Crystal record: Mn2InP2 (Cmmm)

This crystal was derived from Fe2AlB2 (Cmmm) by replacing Al by In, then replacing Fe by Mn, then replacing B by P.

The geometry is from PBEsol (our DFT code, 420 eV cutoff) under symmetry constraints. Values from the machine-learned potential PET-OMat-S and BEEF-vdW (VASP) follow a separate relaxation.

Computing times, on virtual CPUs of a shared AMD EPYC server
Method | k-points | One run
PBEsol (our DFT code) | 12×12×12 | 2 min on 1 CPU
BEEF-vdW (VASP) | 12×12×12 | not given
PET-OMat-S | n/a | under 1 s on 1 CPU
PBEsol+DMFT (w2dynamics) | 12×10×10 | not given
One run is the wall time to compute the 5-atom cell from scratch, at fixed geometry with those k-points, plus any analysis of its bands, orbitals and charges, which differs between methods. DMFT's k-points and times are for primitive cells, which can have fewer atoms, and one run covers its bands and all the iterations of its loop.

The cell's proportions changed by 36% as it relaxed. A machine-learned potential finds that this structure, once disturbed, distorts and gains at least 82 meV per atom. The formation energy's elemental references include antiferromagnetic fcc Mn and orthorhombic P. BEEF-vdW is a GGA with nonlocal correlation for dispersion forces, fitted with surface chemistry in mind. The density of states is a broadened average over interpolated bands, and can be 20% or more from the value at the Fermi level itself. Bulk Mn2InP2 was computed with parallel spins. At its relaxed geometry under PBEsol, the lower of two antiparallel starts ends about 20 meV per magnetic atom lower, so the moment, gap and stability given are not the ground state's.

The crystal is orthorhombic (Cmmm). Its primitive cell in POSCAR format:
Mn2InP2
1.0
3.7596 0 0
0 0 2.7609
-1.8798 -7.9053 0
P In Mn
2 1 2
Direct
0.6807 0.5 0.3614
0.3193 0.5 0.6386
0.5 0.5 0
0.8007 0 0.6015
0.1993 0 0.3985

Property | Method and value
Formation energy (eV/atom) | PBEsol gives −0.103, PET-OMat-S gives −0.080
Spin moment per atom (μB) | PBEsol gives 0.53, BEEF-vdW gives 0.77
Volume per atom (Å³) | PBEsol gives 16.41, PET-OMat-S gives 17.84
Density of states at E_F (states/eV per atom) | PBEsol gives 0.73, BEEF-vdW gives 0.71

It has no band gap in PBEsol, and the states at the Fermi level are mainly Mn d. r2SCAN in our DFT code has no result, as it relaxes the crystal to another structure. The hybrid HSE06 in our DFT code has no result, as its relaxation didn't settle in 14 steps. Dynamical mean-field theory (PBEsol+DMFT in w2dynamics; U = 6 eV and J = 0.76 eV on Mn d; a static U of 2 eV on P p) describes the paramagnet at 600 K. Such results depend on U and J, and some true Mott insulators stay metals. The paramagnet is a metal whose quasiparticles are damped, so its mass enhancement is rough. It has a mass enhancement of 2.5 and unscreened d moments of up to 1.2 μB.

At 0 K, PBEsol finds it unstable in this magnetic order.